Relaxed structures: GeSb4Se7

Hydrostatic pressure was applied to GeSb4Se7. The atoms and the lattice relaxed at each pressure.

GeSb4Se7 (P-3m1), relaxed in LDA (GPAW):
{"group": "P-3m1", "cell": {"a": 3.972, "c": 21.486}, "sites": [["Ge", "1a", 0, 0, 0], ["Sb", "2d", "1/3", "2/3", 0.1587], ["Sb", "2d", "1/3", "2/3", 0.4141], ["Se", "1b", 0, 0, 0.5], ["Se", "2c", 0, 0, 0.231], ["Se", "2d", "1/3", "2/3", 0.6585], ["Se", "2d", "1/3", "2/3", 0.9278]]}

GeSb4Se7 (P-3m1), relaxed in vdW-DF3-opt2 (Quantum ESPRESSO):
{"group": "P-3m1", "cell": {"a": 4.039, "c": 22.127}, "sites": [["Ge", "1a", 0, 0, 0], ["Sb", "2d", "1/3", "2/3", 0.1575], ["Sb", "2d", "1/3", "2/3", 0.415], ["Se", "1b", 0, 0, 0.5], ["Se", "2c", 0, 0, 0.2279], ["Se", "2d", "1/3", "2/3", 0.6557], ["Se", "2d", "1/3", "2/3", 0.9283]]}

GeSb4Se7 (P-3m1), relaxed in vdW-DF-cx (SIESTA):
{"group": "P-3m1", "cell": {"a": 4.068, "c": 22.184}, "sites": [["Ge", "1a", 0, 0, 0], ["Sb", "2d", "1/3", "2/3", 0.1584], ["Sb", "2d", "1/3", "2/3", 0.4148], ["Se", "1b", 0, 0, 0.5], ["Se", "2c", 0, 0, 0.2294], ["Se", "2d", "1/3", "2/3", 0.6566], ["Se", "2d", "1/3", "2/3", 0.9277]]}

GeSb4Se7 (P-3m1), at 2 GPa, relaxed in r2SCAN+rVV10 (VASP):
{"group": "P-3m1", "cell": {"a": 3.982, "c": 21.935}, "sites": [["Ge", "1a", 0, 0, 0], ["Sb", "2d", "1/3", "2/3", 0.157], ["Sb", "2d", "1/3", "2/3", 0.4151], ["Se", "1b", 0, 0, 0.5], ["Se", "2c", 0, 0, 0.2278], ["Se", "2d", "1/3", "2/3", 0.656], ["Se", "2d", "1/3", "2/3", 0.9286]]}

GeSb4Se7 (P-3m1), at 2 GPa, relaxed in rev-vdW-DF2 (VASP):
{"group": "P-3m1", "cell": {"a": 4.008, "c": 21.708}, "sites": [["Ge", "1a", 0, 0, 0], ["Sb", "2d", "1/3", "2/3", 0.1593], ["Sb", "2d", "1/3", "2/3", 0.414], ["Se", "1b", 0, 0, 0.5], ["Se", "2c", 0, 0, 0.2318], ["Se", "2d", "1/3", "2/3", 0.6589], ["Se", "2d", "1/3", "2/3", 0.9274]]}

GeSb4Se7 (P-3m1), at 2 GPa, relaxed in LDA (GPAW):
{"group": "P-3m1", "cell": {"a": 3.936, "c": 21.156}, "sites": [["Ge", "1a", 0, 0, 0], ["Sb", "2d", "1/3", "2/3", 0.1599], ["Sb", "2d", "1/3", "2/3", 0.4133], ["Se", "1b", 0, 0, 0.5], ["Se", "2c", 0, 0, 0.2335], ["Se", "2d", "1/3", "2/3", 0.6607], ["Se", "2d", "1/3", "2/3", 0.9274]]}

GeSb4Se7 (P-3m1), at 2 GPa, relaxed in vdW-DF3-opt2 (Quantum ESPRESSO):
{"group": "P-3m1", "cell": {"a": 3.999, "c": 21.636}, "sites": [["Ge", "1a", 0, 0, 0], ["Sb", "2d", "1/3", "2/3", 0.1594], ["Sb", "2d", "1/3", "2/3", 0.4138], ["Se", "1b", 0, 0, 0.5], ["Se", "2c", 0, 0, 0.2316], ["Se", "2d", "1/3", "2/3", 0.6587], ["Se", "2d", "1/3", "2/3", 0.9275]]}

GeSb4Se7 (P-3m1), at 2 GPa, relaxed in vdW-DF-cx (SIESTA):
{"group": "P-3m1", "cell": {"a": 4.029, "c": 21.735}, "sites": [["Ge", "1a", 0, 0, 0], ["Sb", "2d", "1/3", "2/3", 0.1601], ["Sb", "2d", "1/3", "2/3", 0.4138], ["Se", "1b", 0, 0, 0.5], ["Se", "2c", 0, 0, 0.2327], ["Se", "2d", "1/3", "2/3", 0.6592], ["Se", "2d", "1/3", "2/3", 0.927]]}

GeSb4Se7 (P-3m1), at 4 GPa, relaxed in r2SCAN+rVV10 (VASP):
{"group": "P-3m1", "cell": {"a": 3.949, "c": 21.569}, "sites": [["Ge", "1a", 0, 0, 0], ["Sb", "2d", "1/3", "2/3", 0.1583], ["Sb", "2d", "1/3", "2/3", 0.4142], ["Se", "1b", 0, 0, 0.5], ["Se", "2c", 0, 0, 0.2303], ["Se", "2d", "1/3", "2/3", 0.6582], ["Se", "2d", "1/3", "2/3", 0.9282]]}

GeSb4Se7 (P-3m1), at 4 GPa, relaxed in rev-vdW-DF2 (VASP):
{"group": "P-3m1", "cell": {"a": 3.97, "c": 21.406}, "sites": [["Ge", "1a", 0, 0, 0], ["Sb", "2d", "1/3", "2/3", 0.1601], ["Sb", "2d", "1/3", "2/3", 0.4133], ["Se", "1b", 0, 0, 0.5], ["Se", "2c", 0, 0, 0.2338], ["Se", "2d", "1/3", "2/3", 0.6607], ["Se", "2d", "1/3", "2/3", 0.9271]]}

GeSb4Se7 (P-3m1), at 4 GPa, relaxed in LDA (GPAW):
{"group": "P-3m1", "cell": {"a": 3.902, "c": 20.925}, "sites": [["Ge", "1a", 0, 0, 0], ["Sb", "2d", "1/3", "2/3", 0.1604], ["Sb", "2d", "1/3", "2/3", 0.4129], ["Se", "1b", 0, 0, 0.5], ["Se", "2c", 0, 0, 0.2351], ["Se", "2d", "1/3", "2/3", 0.6621], ["Se", "2d", "1/3", "2/3", 0.9273]]}

GeSb4Se7 (P-3m1), at 4 GPa, relaxed in vdW-DF3-opt2 (Quantum ESPRESSO):
{"group": "P-3m1", "cell": {"a": 3.962, "c": 21.331}, "sites": [["Ge", "1a", 0, 0, 0], ["Sb", "2d", "1/3", "2/3", 0.1602], ["Sb", "2d", "1/3", "2/3", 0.4132], ["Se", "1b", 0, 0, 0.5], ["Se", "2c", 0, 0, 0.2336], ["Se", "2d", "1/3", "2/3", 0.6606], ["Se", "2d", "1/3", "2/3", 0.9273]]}

GeSb4Se7 (P-3m1), at 4 GPa, relaxed in vdW-DF-cx (SIESTA):
{"group": "P-3m1", "cell": {"a": 3.995, "c": 21.446}, "sites": [["Ge", "1a", 0, 0, 0], ["Sb", "2d", "1/3", "2/3", 0.1609], ["Sb", "2d", "1/3", "2/3", 0.4133], ["Se", "1b", 0, 0, 0.5], ["Se", "2c", 0, 0, 0.2346], ["Se", "2d", "1/3", "2/3", 0.6606], ["Se", "2d", "1/3", "2/3", 0.9266]]}

GeSb4Se7 (P-3m1), at 8 GPa, relaxed in r2SCAN+rVV10 (VASP):
{"group": "P-3m1", "cell": {"a": 3.889, "c": 21.102}, "sites": [["Ge", "1a", 0, 0, 0], ["Sb", "2d", "1/3", "2/3", 0.1594], ["Sb", "2d", "1/3", "2/3", 0.4133], ["Se", "1b", 0, 0, 0.5], ["Se", "2c", 0, 0, 0.2333], ["Se", "2d", "1/3", "2/3", 0.6609], ["Se", "2d", "1/3", "2/3", 0.9278]]}

GeSb4Se7 (P-3m1), at 8 GPa, relaxed in rev-vdW-DF2 (VASP):
{"group": "P-3m1", "cell": {"a": 3.904, "c": 21.015}, "sites": [["Ge", "1a", 0, 0, 0], ["Sb", "2d", "1/3", "2/3", 0.1608], ["Sb", "2d", "1/3", "2/3", 0.4127], ["Se", "1b", 0, 0, 0.5], ["Se", "2c", 0, 0, 0.2362], ["Se", "2d", "1/3", "2/3", 0.6631], ["Se", "2d", "1/3", "2/3", 0.9271]]}

GeSb4Se7 (P-3m1), at 8 GPa, relaxed in LDA (GPAW):
{"group": "P-3m1", "cell": {"a": 3.841, "c": 20.612}, "sites": [["Ge", "1a", 0, 0, 0], ["Sb", "2d", "1/3", "2/3", 0.1609], ["Sb", "2d", "1/3", "2/3", 0.4124], ["Se", "1b", 0, 0, 0.5], ["Se", "2c", 0, 0, 0.237], ["Se", "2d", "1/3", "2/3", 0.6642], ["Se", "2d", "1/3", "2/3", 0.9273]]}

GeSb4Se7 (P-3m1), at 8 GPa, relaxed in vdW-DF3-opt2 (Quantum ESPRESSO):
{"group": "P-3m1", "cell": {"a": 3.897, "c": 20.938}, "sites": [["Ge", "1a", 0, 0, 0], ["Sb", "2d", "1/3", "2/3", 0.1608], ["Sb", "2d", "1/3", "2/3", 0.4125], ["Se", "1b", 0, 0, 0.5], ["Se", "2c", 0, 0, 0.2359], ["Se", "2d", "1/3", "2/3", 0.6629], ["Se", "2d", "1/3", "2/3", 0.9273]]}

GeSb4Se7 (P-3m1), at 8 GPa, relaxed in vdW-DF-cx (SIESTA):
{"group": "P-3m1", "cell": {"a": 3.929, "c": 21.085}, "sites": [["Ge", "1a", 0, 0, 0], ["Sb", "2d", "1/3", "2/3", 0.1612], ["Sb", "2d", "1/3", "2/3", 0.4127], ["Se", "1b", 0, 0, 0.5], ["Se", "2c", 0, 0, 0.2364], ["Se", "2d", "1/3", "2/3", 0.6628], ["Se", "2d", "1/3", "2/3", 0.9267]]}
